Al5PAs4 (R-3m)

Al5PAs4 was built from In5PAs4 (R-3m; itself made from InAs by substitution) by replacing In by Al.

r2SCAN: meta-GGA DFT (VASP), gave the structure
PET-OMAD-S: machine-learned potential, relaxed for itself

Computing times, on virtual CPUs of a shared Intel Xeon server
Method | k-points | One run
r2SCAN (VASP) | 10×10×10 | 3.1 min on 4 CPUs
MS-PBEl (VASP) | 10×10×10 | 5.5 min on 2 CPUs
PET-OMAD-S | n/a | under 1 s on 1 CPU
One run is the wall time to compute the 10-atom cell from scratch, at fixed geometry with those k-points, plus any analysis of its bands, orbitals and charges, which differs between methods.

The formation energy's elemental references include orthorhombic P. The density of states is a broadened average over interpolated bands, and can be 20% or more from the value at the Fermi level itself.

{"space_group": "R-3m (No. 166, hexagonal axes)", "abc_angstrom": [3.676, 3.676, 45.472], "angles": [90, 90, 120], "sites": [["P", "3a", 0, 0, 0], ["As", "6c", 0, 0, 0.2004], ["As", "6c", 0, 0, 0.3989], ["Al", "6c", 0, 0, 0.0989], ["Al", "6c", 0, 0, 0.3023], ["Al", "3b", 0, 0, 0.5]]}

At 0 K, PET-OMAD-S finds it unstable, with imaginary vibration in a supercell of 40 atoms (down to 27i cm⁻¹).

Property | r2SCAN | PET-OMAD-S
Formation energy (eV/atom) | −0.285 | −0.257
Volume per atom (Å³) | 17.74 | 17.58
Bulk modulus (GPa) | n/a | 94
Density of states at E_F (states/eV per atom) | 0.32 | n/a

It has no band gap in r2SCAN.